ZrNbCu2 (Pmma)

This crystal was modelled from ZrTiCu2 (P21/m; itself made from CuZr by substitution) by replacing Ti by Nb.

We optimised the atoms and lattice with plane-wave PBE in VASP, keeping the symmetry. For comparison we relaxed it with the machine-learned potential PET-OMat-S.

Computing times, on virtual CPUs of a shared server
Method | k-points | One run
PBE (VASP) | 12×9×4 | 3.6 min on 4 CPUs
PET-OMat-S | n/a | under 1 s on 1 CPU
One run is the wall time to compute the 8-atom cell from scratch, at fixed geometry with those k-points, plus any analysis of its bands, orbitals and charges, which differs between methods.

A machine-learned potential finds that this structure, once disturbed, distorts and gains at least 6 meV per atom. The density of states is a broadened average over interpolated bands, and can be 20% or more from the value at the Fermi level itself.

{"space_group": "Pmma (No. 51)", "abc_angstrom": [4.071, 3.038, 10.607], "angles": [90, 90, 90], "sites": [["Nb", "2e", 0.25, 0, 0.6571], ["Cu", "2e", 0.75, 0, 0.0682], ["Cu", "2f", 0.25, 0.5, 0.4338], ["Zr", "2f", 0.25, 0.5, 0.1675]]}

Property | PBE | PET-OMat-S
Formation energy (eV/atom) | 0.036 | 0.020
Volume per atom (Å³) | 16.40 | 16.35
Bulk modulus (GPa) | n/a | 132
Density of states at E_F (states/eV per atom) | 1.18 | n/a

It has no band gap in PBE, and the states at the Fermi level are mainly Nb d and Zr d.

At 0 K, PET-OMat-S finds it unstable, with imaginary vibration in a supercell of 64 atoms (down to 62i cm⁻¹). In PBE it is unstable against its elements.